Relaxed structures: TiCo2

In TiCo2, one Ti atom in 16 was replaced by Ag or Sb. All runs used one cell of 48 atoms, in which the atoms and the lattice relaxed.

Ag substituting for Ti in TiCo2 (Fd-3m), 1 in 16, relaxed in PBEsol:
{"group": "F-43m", "cell": {"a": 13.114}, "sites": [["Ag", "4d", 0.25, 0.25, 0.75], ["Co", "16e", 0.0621, 0.0621, 0.5621], ["Co", "16e", 0.0623, 0.0623, 0.0623], ["Co", "48h", 0.0599, 0.1858, 0.6858], ["Co", "48h", 0.0627, 0.1874, 0.1874], ["Ti", "4c", 0.25, 0.25, 0.25], ["Ti", "16e", 0.1237, 0.1237, 0.3763], ["Ti", "16e", 0.1291, 0.1291, 0.8709], ["Ti", "24f", 0, 0, 0.2467]]}

Sb substituting for Ti in TiCo2 (Fd-3m), 1 in 16, spin-polarized, relaxed in PBEsol:
{"group": "F-43m", "cell": {"a": 13.136}, "sites": [["Co", "16e", 0.0619, 0.0619, 0.5619], ["Co", "16e", 0.0625, 0.0625, 0.0625], ["Co", "48h", 0.0596, 0.1861, 0.6861], ["Co", "48h", 0.063, 0.1872, 0.1872], ["Sb", "4d", 0.25, 0.25, 0.75], ["Ti", "4c", 0.25, 0.25, 0.25], ["Ti", "16e", 0.1239, 0.1239, 0.3761], ["Ti", "16e", 0.1245, 0.1245, 0.8755], ["Ti", "24f", 0, 0, 0.2497]]}
